MnAs4 (P-1)

This crystal was modelled from MnP4 (Immm; itself made from MnB4 by substitution) by relaxing it anew from a structure of space group P-1, then replacing P by As.

VASP relaxed the cell in PBEsol, with PBE PAW potentials (Mn_pv, As), a 500 eV cutoff, Gaussian smearing of 0.1 eV. A copy was also relaxed with the machine-learned potential PET-OMat-S.

Computing times, on virtual CPUs of a shared server
Method | k-points | One run
PBEsol (VASP) | 7×6×6 | 2.2 min on 6 CPUs
PET-OMat-S | n/a | under 1 s on 1 CPU
One run is the wall time to compute the 10-atom cell from scratch, at fixed geometry with those k-points, plus any analysis of its bands, orbitals and charges, which differs between methods.

The density of states is a broadened average over interpolated bands, and can be 20% or more from the value at the Fermi level itself. The properties listed below are for a state with no moment on Mn. The formation energy's elemental references include antiferromagnetic fcc Mn.

Property | PBEsol | PET-OMat-S
Formation energy (eV/atom) | −0.117 | −0.089
Volume per atom (Å³) | 17.76 | 18.41
Bulk modulus (GPa) | n/a | 90
Density of states within 0.4 eV of E_F (states/eV per atom) | 0.38 | n/a

It has no band gap in PBEsol, and the states at the Fermi level are mainly Mn d.

At 0 K, PET-OMat-S finds no imaginary vibration in a supercell of 80 atoms.

The crystal is triclinic (P-1). Its primitive cell in extended XYZ format, in Å:
10
Lattice="5.5166 0.0479 -0.0236 0.4613 6.1889 0.0238 2.7507 2.0711 5.201" pbc="T T T"
As 3.608 5.053 0.208
As 5.12 3.255 4.993
As 4.601 2.929 2.589
As 4.127 5.379 2.612
As 7.423 3.97 4.595
As 1.306 4.338 0.606
As 2.279 2.074 2.973
As 6.45 6.234 2.228
Mn 6.227 2.204 1.097
Mn 2.502 6.104 4.105